Relaxed structures: BaMg2Bi2

In BaMg2Bi2, one Bi atom in 12 was replaced by As, Sb or Te. All runs used one cell of 30 atoms, in which the atoms and the lattice relaxed.

As substituting for Bi in BaMg2Bi2 (P-3m1), 1 in 12, relaxed in r2SCAN (VASP):
{"group": "P31m", "cell": {"a": 8.39, "c": 16.507}, "sites": [["As", "1a", 0, 0, 0.1381], ["Ba", "3c", 0, 0.6661, 0.4989], ["Ba", "3c", 0, 0.6752, 0.0036], ["Bi", "1a", 0, 0, 0.6332], ["Bi", "2b", "1/3", "2/3", 0.1323], ["Bi", "2b", "1/3", "2/3", 0.6332], ["Bi", "3c", 0, 0.3313, 0.3647], ["Bi", "3c", 0, 0.3349, 0.8692], ["Mg", "1a", 0, 0, 0.3044], ["Mg", "1a", 0, 0, 0.8118], ["Mg", "2b", "1/3", "2/3", 0.3093], ["Mg", "2b", "1/3", "2/3", 0.8124], ["Mg", "3c", 0, 0.3152, 0.1861], ["Mg", "3c", 0, 0.3333, 0.6902]]}

As substituting for Bi in BaMg2Bi2 (P-3m1), 1 in 12, relaxed in PBEsol (VASP):
{"group": "P31m", "cell": {"a": 8.348, "c": 16.251}, "sites": [["As", "1a", 0, 0, 0.1351], ["Ba", "3c", 0, 0.6659, 0.499], ["Ba", "3c", 0, 0.6761, 0.0038], ["Bi", "1a", 0, 0, 0.6309], ["Bi", "2b", "1/3", "2/3", 0.13], ["Bi", "2b", "1/3", "2/3", 0.6308], ["Bi", "3c", 0, 0.331, 0.367], ["Bi", "3c", 0, 0.3354, 0.8717], ["Mg", "1a", 0, 0, 0.3047], ["Mg", "1a", 0, 0, 0.8126], ["Mg", "2b", "1/3", "2/3", 0.31], ["Mg", "2b", "1/3", "2/3", 0.8131], ["Mg", "3c", 0, 0.3156, 0.1852], ["Mg", "3c", 0, 0.3333, 0.6896]]}

Sb substituting for Bi in BaMg2Bi2 (P-3m1), 1 in 12, relaxed in r2SCAN (VASP):
{"group": "P31m", "cell": {"a": 8.434, "c": 16.57}, "sites": [["Ba", "3c", 0, 0.6665, 0.4998], ["Ba", "3c", 0, 0.6689, 0.0008], ["Bi", "1a", 0, 0, 0.6329], ["Bi", "2b", "1/3", "2/3", 0.1327], ["Bi", "2b", "1/3", "2/3", 0.6329], ["Bi", "3c", 0, 0.333, 0.3665], ["Bi", "3c", 0, 0.3338, 0.8675], ["Mg", "1a", 0, 0, 0.3099], ["Mg", "1a", 0, 0, 0.811], ["Mg", "2b", "1/3", "2/3", 0.3104], ["Mg", "2b", "1/3", "2/3", 0.8112], ["Mg", "3c", 0, 0.3296, 0.1884], ["Mg", "3c", 0, 0.3333, 0.6894], ["Sb", "1a", 0, 0, 0.1347]]}

Sb substituting for Bi in BaMg2Bi2 (P-3m1), 1 in 12, relaxed in PBEsol (VASP):
{"group": "P31m", "cell": {"a": 8.391, "c": 16.308}, "sites": [["Ba", "3c", 0, 0.6665, 0.4998], ["Ba", "3c", 0, 0.6693, 0.0009], ["Bi", "1a", 0, 0, 0.6306], ["Bi", "2b", "1/3", "2/3", 0.1303], ["Bi", "2b", "1/3", "2/3", 0.6305], ["Bi", "3c", 0, 0.333, 0.3689], ["Bi", "3c", 0, 0.3339, 0.87], ["Mg", "1a", 0, 0, 0.3105], ["Mg", "1a", 0, 0, 0.8118], ["Mg", "2b", "1/3", "2/3", 0.3111], ["Mg", "2b", "1/3", "2/3", 0.8119], ["Mg", "3c", 0, 0.3294, 0.1875], ["Mg", "3c", 0, 0.3333, 0.6887], ["Sb", "1a", 0, 0, 0.1322]]}

Te substituting for Bi in BaMg2Bi2 (P-3m1), 1 in 12, relaxed in r2SCAN (VASP):
{"group": "P31m", "cell": {"a": 8.465, "c": 16.54}, "sites": [["Ba", "3c", 0, 0.6662, 0.5005], ["Ba", "3c", 0, 0.6669, 0.9977], ["Bi", "1a", 0, 0, 0.6331], ["Bi", "2b", "1/3", "2/3", 0.1316], ["Bi", "2b", "1/3", "2/3", 0.6328], ["Bi", "3c", 0, 0.3333, 0.3655], ["Bi", "3c", 0, 0.3339, 0.8671], ["Mg", "1a", 0, 0, 0.3175], ["Mg", "1a", 0, 0, 0.8116], ["Mg", "2b", "1/3", "2/3", 0.3111], ["Mg", "2b", "1/3", "2/3", 0.8111], ["Mg", "3c", 0, 0.3333, 0.6884], ["Mg", "3c", 0, 0.3432, 0.1895], ["Te", "1a", 0, 0, 0.1388]]}

Te substituting for Bi in BaMg2Bi2 (P-3m1), 1 in 12, relaxed in PBEsol (VASP):
{"group": "P31m", "cell": {"a": 8.434, "c": 16.248}, "sites": [["Ba", "3c", 0, 0.6662, 0.5], ["Ba", "3c", 0, 0.668, 0.9983], ["Bi", "1a", 0, 0, 0.6306], ["Bi", "2b", "1/3", "2/3", 0.1287], ["Bi", "2b", "1/3", "2/3", 0.6303], ["Bi", "3c", 0, 0.3336, 0.3679], ["Bi", "3c", 0, 0.3343, 0.8697], ["Mg", "1a", 0, 0, 0.3186], ["Mg", "1a", 0, 0, 0.8124], ["Mg", "2b", "1/3", "2/3", 0.312], ["Mg", "2b", "1/3", "2/3", 0.812], ["Mg", "3c", 0, 0.3334, 0.6874], ["Mg", "3c", 0, 0.3424, 0.1886], ["Te", "1a", 0, 0, 0.1368]]}
